Relaxed structures: Sr2Zn2Al

In Sr2Zn2Al, every Sr atom was replaced by Ca or Ba. Each began in the structure of Sr2Zn2Al, and the atoms and the lattice relaxed within its symmetry.

Sr2Zn2Al (Immm), relaxed in r2SCAN (our DFT code):
{"group": "Immm", "cell": {"a": 4.517, "b": 5.824, "c": 10.059}, "sites": [["Al", "2b", 0, 0.5, 0.5], ["Sr", "4i", 0, 0, 0.3111], ["Zn", "4g", 0, 0.2369, 0]]}

Sr2Zn2Al (Immm), relaxed in LDA (SIESTA):
{"group": "Immm", "cell": {"a": 4.456, "b": 5.543, "c": 9.802}, "sites": [["Al", "2b", 0, 0.5, 0.5], ["Sr", "4i", 0, 0, 0.3068], ["Zn", "4g", 0, 0.2527, 0]]}

Ca2Zn2Al (Immm), relaxed in PBEsol (our DFT code):
{"group": "Immm", "cell": {"a": 4.387, "b": 5.447, "c": 9.325}, "sites": [["Al", "2b", 0, 0.5, 0.5], ["Ca", "4i", 0, 0, 0.3029], ["Zn", "4g", 0, 0.2619, 0]]}

Ca2Zn2Al (Immm), relaxed in HSE06 (our DFT code):
{"group": "Immm", "cell": {"a": 4.453, "b": 5.551, "c": 9.567}, "sites": [["Al", "2b", 0, 0.5, 0.5], ["Ca", "4i", 0, 0, 0.3032], ["Zn", "4g", 0, 0.2592, 0]]}

Ca2Zn2Al (Immm), relaxed in LDA (SIESTA):
{"group": "Immm", "cell": {"a": 4.347, "b": 5.349, "c": 9.188}, "sites": [["Al", "2b", 0, 0.5, 0.5], ["Ca", "4i", 0, 0, 0.3032], ["Zn", "4g", 0, 0.2616, 0]]}

Ba2Zn2Al (Immm), relaxed in PBEsol (our DFT code):
{"group": "Immm", "cell": {"a": 4.471, "b": 6.202, "c": 10.317}, "sites": [["Al", "2b", 0, 0.5, 0.5], ["Ba", "4i", 0, 0, 0.3196], ["Zn", "4g", 0, 0.2153, 0]]}

Ba2Zn2Al (Immm), relaxed in HSE06 (our DFT code):
{"group": "Immm", "cell": {"a": 4.573, "b": 6.402, "c": 10.55}, "sites": [["Al", "2b", 0, 0.5, 0.5], ["Ba", "4i", 0, 0, 0.3212], ["Zn", "4g", 0, 0.2106, 0]]}

Ba2Zn2Al (Immm), relaxed in LDA (SIESTA):
{"group": "Immm", "cell": {"a": 4.437, "b": 6.004, "c": 10.195}, "sites": [["Al", "2b", 0, 0.5, 0.5], ["Ba", "4i", 0, 0, 0.3175], ["Zn", "4g", 0, 0.2247, 0]]}

Ba2Zn2Al (Immm), held on the lattice of Sr2Zn2Al, relaxed in r2SCAN (our DFT code):
{"group": "Immm", "cell": {"a": 4.517, "b": 5.825, "c": 10.057}, "sites": [["Al", "2b", 0, 0.5, 0.5], ["Ba", "4i", 0, 0, 0.313], ["Zn", "4g", 0, 0.2279, 0]]}

Ba2Zn2Al (Immm), held on the lattice of Sr2Zn2Al, relaxed in PBEsol (our DFT code):
{"group": "Immm", "cell": {"a": 4.487, "b": 5.721, "c": 9.919}, "sites": [["Al", "2b", 0, 0.5, 0.5], ["Ba", "4i", 0, 0, 0.3094], ["Zn", "4g", 0, 0.2386, 0]]}

Ba2Zn2Al (Immm), held on the lattice of Sr2Zn2Al, relaxed in HSE06 (our DFT code):
{"group": "Immm", "cell": {"a": 4.544, "b": 5.904, "c": 10.158}, "sites": [["Al", "2b", 0, 0.5, 0.5], ["Ba", "4i", 0, 0, 0.3137], ["Zn", "4g", 0, 0.2299, 0]]}

Ba2Zn2Al (Immm), held on the lattice of Sr2Zn2Al, relaxed in LDA (SIESTA):
{"group": "Immm", "cell": {"a": 4.455, "b": 5.544, "c": 9.803}, "sites": [["Al", "2b", 0, 0.5, 0.5], ["Ba", "4i", 0, 0, 0.3034], ["Zn", "4g", 0, 0.2519, 0]]}
